Relaxed structures: MgB2

Shear strain was applied to MgB2 between [1-100] and [11-20]. The strain is the decrease of the right angle between them, in hundredths of a radian. Only the atoms relaxed in the strained cells.

MgB2 (P6/mmm), relaxed in SCAN+rVV10 (VASP):
{"group": "P6/mmm", "cell": {"a": 3.059, "c": 3.496}, "sites": [["B", "2d", "1/3", "2/3", 0.5], ["Mg", "1a", 0, 0, 0]]}

MgB2 (P6/mmm), +1.5% shear strain between [1-100] and [11-20], relaxed in r2SCAN (our DFT code):
{"group": "P2/m", "cell": {"a": 3.046, "b": 3.518, "c": 3.066, "beta": 119.35}, "sites": [["B", "2n", 0.3337, 0.5, 0.6684], ["Mg", "1a", 0, 0, 0]]}

MgB2 (P6/mmm), +1.5% shear strain between [1-100] and [11-20], relaxed in PBEsol (VASP):
{"group": "P2/m", "cell": {"a": 3.041, "b": 3.506, "c": 3.061, "beta": 119.35}, "sites": [["B", "2n", 0.3337, 0.5, 0.6685], ["Mg", "1a", 0, 0, 0]]}

MgB2 (P6/mmm), +1.5% shear strain between [1-100] and [11-20], relaxed in SCAN+rVV10 (VASP):
{"group": "P2/m", "cell": {"a": 3.038, "b": 3.497, "c": 3.058, "beta": 119.35}, "sites": [["B", "2n", 0.3336, 0.5, 0.6677], ["Mg", "1a", 0, 0, 0]]}

MgB2 (P6/mmm), +1.5% shear strain between [1-100] and [11-20], relaxed in r2SCAN+rVV10 (our DFT code):
{"group": "P2/m", "cell": {"a": 3.044, "b": 3.512, "c": 3.064, "beta": 119.35}, "sites": [["B", "2n", 0.3337, 0.5, 0.6682], ["Mg", "1a", 0, 0, 0]]}

MgB2 (P6/mmm), +1.5% shear strain between [1-100] and [11-20], relaxed in HSE06 (our DFT code):
{"group": "P2/m", "cell": {"a": 3.045, "b": 3.515, "c": 3.065, "beta": 119.35}, "sites": [["B", "2n", 0.3334, 0.5, 0.6719], ["Mg", "1a", 0, 0, 0]]}

MgB2 (P6/mmm), +3% shear strain between [1-100] and [11-20], relaxed in r2SCAN (our DFT code):
{"group": "P2/m", "cell": {"a": 3.026, "b": 3.518, "c": 3.066, "beta": 118.71}, "sites": [["B", "2n", 0.3347, 0.5, 0.6705], ["Mg", "1a", 0, 0, 0]]}

MgB2 (P6/mmm), +3% shear strain between [1-100] and [11-20], relaxed in PBEsol (VASP):
{"group": "P2/m", "cell": {"a": 3.021, "b": 3.506, "c": 3.061, "beta": 118.71}, "sites": [["B", "2n", 0.3344, 0.5, 0.6703], ["Mg", "1a", 0, 0, 0]]}

MgB2 (P6/mmm), +3% shear strain between [1-100] and [11-20], relaxed in SCAN+rVV10 (VASP):
{"group": "P2/m", "cell": {"a": 3.019, "b": 3.497, "c": 3.059, "beta": 118.71}, "sites": [["B", "2n", 0.3349, 0.5, 0.6706], ["Mg", "1a", 0, 0, 0]]}

MgB2 (P6/mmm), +3% shear strain between [1-100] and [11-20], relaxed in r2SCAN+rVV10 (our DFT code):
{"group": "P2/m", "cell": {"a": 3.024, "b": 3.512, "c": 3.065, "beta": 118.71}, "sites": [["B", "2n", 0.3347, 0.5, 0.6703], ["Mg", "1a", 0, 0, 0]]}

MgB2 (P6/mmm), +3% shear strain between [1-100] and [11-20], relaxed in HSE06 (our DFT code):
{"group": "P2/m", "cell": {"a": 3.025, "b": 3.515, "c": 3.065, "beta": 118.71}, "sites": [["B", "2n", 0.3347, 0.5, 0.6729], ["Mg", "1a", 0, 0, 0]]}

MgB2 (P6/mmm), +3% shear strain between [1-100] and [11-20], relaxed in WC (SIESTA):
{"group": "P2/m", "cell": {"a": 3.047, "b": 3.522, "c": 3.087, "beta": 118.71}, "sites": [["B", "2n", 0.3344, 0.5, 0.6703], ["Mg", "1a", 0, 0, 0]]}

MgB2 (P6/mmm), +4.5% shear strain between [1-100] and [11-20], relaxed in r2SCAN (our DFT code):
{"group": "P2/m", "cell": {"a": 3.007, "b": 3.518, "c": 3.067, "beta": 118.05}, "sites": [["B", "2n", 0.3358, 0.5, 0.6725], ["Mg", "1a", 0, 0, 0]]}

MgB2 (P6/mmm), +4.5% shear strain between [1-100] and [11-20], relaxed in PBEsol (VASP):
{"group": "P2/m", "cell": {"a": 3.002, "b": 3.506, "c": 3.062, "beta": 118.05}, "sites": [["B", "2n", 0.3352, 0.5, 0.6723], ["Mg", "1a", 0, 0, 0]]}

MgB2 (P6/mmm), +4.5% shear strain between [1-100] and [11-20], relaxed in LDA (GPAW):
{"group": "P2/m", "cell": {"a": 2.975, "b": 3.46, "c": 3.034, "beta": 118.05}, "sites": [["B", "2n", 0.3348, 0.5, 0.6719], ["Mg", "1a", 0, 0, 0]]}

MgB2 (P6/mmm), +4.5% shear strain between [1-100] and [11-20], relaxed in SCAN+rVV10 (VASP):
{"group": "P2/m", "cell": {"a": 2.999, "b": 3.497, "c": 3.059, "beta": 118.05}, "sites": [["B", "2n", 0.3363, 0.5, 0.6729], ["Mg", "1a", 0, 0, 0]]}

MgB2 (P6/mmm), +4.5% shear strain between [1-100] and [11-20], relaxed in r2SCAN+rVV10 (our DFT code):
{"group": "P2/m", "cell": {"a": 3.005, "b": 3.512, "c": 3.065, "beta": 118.05}, "sites": [["B", "2n", 0.3359, 0.5, 0.6724], ["Mg", "1a", 0, 0, 0]]}

MgB2 (P6/mmm), +4.5% shear strain between [1-100] and [11-20], relaxed in HSE06 (our DFT code):
{"group": "P2/m", "cell": {"a": 3.005, "b": 3.515, "c": 3.065, "beta": 118.05}, "sites": [["B", "2n", 0.3352, 0.5, 0.6735], ["Mg", "1a", 0, 0, 0]]}

MgB2 (P6/mmm), +4.5% shear strain between [1-100] and [11-20], relaxed in WC (SIESTA):
{"group": "P2/m", "cell": {"a": 3.027, "b": 3.522, "c": 3.087, "beta": 118.05}, "sites": [["B", "2n", 0.3351, 0.5, 0.6723], ["Mg", "1a", 0, 0, 0]]}
